Relaxed structures: Ba2Ga7Sn

In Ba2Ga7Sn, one Ga atom in 21 (site 3 of 5) was replaced by Cu or Ge. All runs used one cell of 30 atoms, in which the atoms and the lattice relaxed.

Ba2Ga7Sn (C222), relaxed in r2SCAN:
{"group": "C222", "cell": {"a": 6.606, "b": 6.628, "c": 10.746}, "sites": [["Ba", "4k", 0.25, 0.25, 0.7583], ["Ga", "2a", 0, 0, 0], ["Ga", "2b", 0, 0.5, 0], ["Ga", "2c", 0, 0.5, 0.5], ["Ga", "4k", 0.25, 0.25, 0.1225], ["Ga", "4k", 0.25, 0.25, 0.3623], ["Sn", "2d", 0, 0, 0.5]]}

Ba2Ga7Sn (C222), relaxed in PBEsol:
{"group": "C222", "cell": {"a": 6.553, "b": 6.567, "c": 10.615}, "sites": [["Ba", "4k", 0.25, 0.25, 0.7583], ["Ga", "2a", 0, 0, 0], ["Ga", "2b", 0, 0.5, 0], ["Ga", "2c", 0, 0.5, 0.5], ["Ga", "4k", 0.25, 0.25, 0.122], ["Ga", "4k", 0.25, 0.25, 0.3616], ["Sn", "2d", 0, 0, 0.5]]}

Cu substituting for Ga (site 3 of 5) in Ba2Ga7Sn (C222), 1 in 21, relaxed in r2SCAN:
{"group": "C222", "cell": {"a": 6.546, "b": 19.615, "c": 10.849}, "sites": [["Ba", "4k", 0.25, 0.25, 0.2464], ["Ba", "8l", 0.2477, 0.0838, 0.7597], ["Cu", "2c", 0, 0.5, 0.5], ["Ga", "2a", 0, 0, 0], ["Ga", "2b", 0, 0.5, 0], ["Ga", "4g", 0, 0.1677, 0], ["Ga", "4g", 0, 0.3326, 0], ["Ga", "4h", 0, 0.1638, 0.5], ["Ga", "4k", 0.25, 0.25, 0.6345], ["Ga", "4k", 0.25, 0.25, 0.8751], ["Ga", "8l", 0.2388, 0.4223, 0.3609], ["Ga", "8l", 0.2498, 0.4162, 0.1233], ["Sn", "2d", 0, 0, 0.5], ["Sn", "4h", 0, 0.3385, 0.5]]}

Cu substituting for Ga (site 3 of 5) in Ba2Ga7Sn (C222), 1 in 21, relaxed in PBEsol:
{"group": "C222", "cell": {"a": 6.489, "b": 19.44, "c": 10.724}, "sites": [["Ba", "4k", 0.25, 0.25, 0.2459], ["Ba", "8l", 0.247, 0.0839, 0.7595], ["Cu", "2c", 0, 0.5, 0.5], ["Ga", "2a", 0, 0, 0], ["Ga", "2b", 0, 0.5, 0], ["Ga", "4g", 0, 0.1675, 0], ["Ga", "4g", 0, 0.3329, 0], ["Ga", "4h", 0, 0.1638, 0.5], ["Ga", "4k", 0.25, 0.25, 0.6359], ["Ga", "4k", 0.25, 0.25, 0.8754], ["Ga", "8l", 0.2357, 0.423, 0.3607], ["Ga", "8l", 0.2498, 0.4163, 0.1235], ["Sn", "2d", 0, 0, 0.5], ["Sn", "4h", 0, 0.3376, 0.5]]}

Ge substituting for Ga (site 3 of 5) in Ba2Ga7Sn (C222), 1 in 21, relaxed in r2SCAN:
{"group": "C222", "cell": {"a": 6.648, "b": 19.903, "c": 10.692}, "sites": [["Ba", "4k", 0.25, 0.25, 0.24], ["Ba", "8l", 0.2498, 0.4167, 0.7576], ["Ga", "2a", 0, 0, 0], ["Ga", "2b", 0, 0.5, 0], ["Ga", "4g", 0, 0.1662, 0], ["Ga", "4g", 0, 0.3337, 0], ["Ga", "4h", 0, 0.1678, 0.5], ["Ga", "4k", 0.25, 0.25, 0.6389], ["Ga", "4k", 0.25, 0.25, 0.8786], ["Ga", "8l", 0.2466, 0.0851, 0.3639], ["Ga", "8l", 0.2493, 0.417, 0.1227], ["Ge", "2c", 0, 0.5, 0.5], ["Sn", "2d", 0, 0, 0.5], ["Sn", "4h", 0, 0.3319, 0.5]]}

Ge substituting for Ga (site 3 of 5) in Ba2Ga7Sn (C222), 1 in 21, relaxed in PBEsol:
{"group": "C222", "cell": {"a": 6.59, "b": 19.732, "c": 10.563}, "sites": [["Ba", "4k", 0.25, 0.25, 0.2402], ["Ba", "8l", 0.2498, 0.4167, 0.7578], ["Ga", "2a", 0, 0, 0], ["Ga", "2b", 0, 0.5, 0], ["Ga", "4g", 0, 0.1663, 0], ["Ga", "4g", 0, 0.3336, 0], ["Ga", "4h", 0, 0.1679, 0.5], ["Ga", "4k", 0.25, 0.25, 0.6394], ["Ga", "4k", 0.25, 0.25, 0.879], ["Ga", "8l", 0.2464, 0.0851, 0.3629], ["Ga", "8l", 0.2494, 0.4169, 0.122], ["Ge", "2c", 0, 0.5, 0.5], ["Sn", "2d", 0, 0, 0.5], ["Sn", "4h", 0, 0.3322, 0.5]]}
